Relaxed structures: MgTe

A uniaxial stress strained MgTe along [1-100]. Positive strain is tensile. The atoms and the rest of the lattice relaxed, so that the only stress is the imposed one.

MgTe (P63mc), +1% uniaxial strain along [1-100], relaxed in PBEsol (VASP):
{"group": "Cmc2_1", "cell": {"a": 4.541, "b": 7.981, "c": 7.395}, "sites": [["Mg", "4a", 0, 0.3329, 0.5039], ["Te", "4a", 0, 0.3357, 0.1261]]}

MgTe (P63mc), +1% uniaxial strain along [1-100], relaxed in r2SCAN+rVV10 (VASP):
{"group": "Cmc2_1", "cell": {"a": 4.536, "b": 7.971, "c": 7.411}, "sites": [["Mg", "4a", 0, 0.333, 0.5035], ["Te", "4a", 0, 0.3356, 0.1265]]}

MgTe (P63mc), +2% uniaxial strain along [1-100], relaxed in PBEsol (VASP):
{"group": "Cmc2_1", "cell": {"a": 4.522, "b": 8.06, "c": 7.373}, "sites": [["Mg", "4a", 0, 0.3326, 0.5045], ["Te", "4a", 0, 0.3379, 0.1255]]}

MgTe (P63mc), +2% uniaxial strain along [1-100], relaxed in r2SCAN+rVV10 (VASP):
{"group": "Cmc2_1", "cell": {"a": 4.517, "b": 8.05, "c": 7.391}, "sites": [["Mg", "4a", 0, 0.3328, 0.5041], ["Te", "4a", 0, 0.3377, 0.1259]]}

MgTe (P63mc), +2% uniaxial strain along [1-100], relaxed in LDA (CP2K):
{"group": "Cmc2_1", "cell": {"a": 4.508, "b": 8.036, "c": 7.352}, "sites": [["Mg", "4a", 0, 0.3339, 0.5047], ["Te", "4a", 0, 0.3366, 0.1253]]}

MgTe (P63mc), +3% uniaxial strain along [1-100], relaxed in PBEsol (VASP):
{"group": "Cmc2_1", "cell": {"a": 4.504, "b": 8.139, "c": 7.35}, "sites": [["Mg", "4a", 0, 0.3323, 0.5052], ["Te", "4a", 0, 0.3398, 0.1248]]}

MgTe (P63mc), +3% uniaxial strain along [1-100], relaxed in r2SCAN+rVV10 (VASP):
{"group": "Cmc2_1", "cell": {"a": 4.499, "b": 8.129, "c": 7.371}, "sites": [["Mg", "4a", 0, 0.3326, 0.5047], ["Te", "4a", 0, 0.3396, 0.1253]]}

MgTe (P63mc), +3% uniaxial strain along [1-100], relaxed in LDA (CP2K):
{"group": "Cmc2_1", "cell": {"a": 4.487, "b": 8.115, "c": 7.338}, "sites": [["Mg", "4a", 0, 0.3313, 0.505], ["Te", "4a", 0, 0.3406, 0.125]]}

MgTe (P63mc), +3% uniaxial strain along [1-100], other dimensions held, relaxed in PBEsol (VASP):
{"group": "Cmc2_1", "cell": {"a": 4.562, "b": 8.139, "c": 7.414}, "sites": [["Mg", "4a", 0, 0.3327, 0.5048], ["Te", "4a", 0, 0.3377, 0.1252]]}

MgTe (P63mc), +3% uniaxial strain along [1-100], other dimensions held, relaxed in r2SCAN+rVV10 (VASP):
{"group": "Cmc2_1", "cell": {"a": 4.557, "b": 8.129, "c": 7.429}, "sites": [["Mg", "4a", 0, 0.3329, 0.5044], ["Te", "4a", 0, 0.3375, 0.1256]]}

MgTe (P63mc), +3% uniaxial strain along [1-100], other dimensions held, relaxed in LDA (CP2K):
{"group": "Cmc2_1", "cell": {"a": 4.549, "b": 8.115, "c": 7.385}, "sites": [["Mg", "4a", 0, 0.3322, 0.5049], ["Te", "4a", 0, 0.338, 0.1251]]}
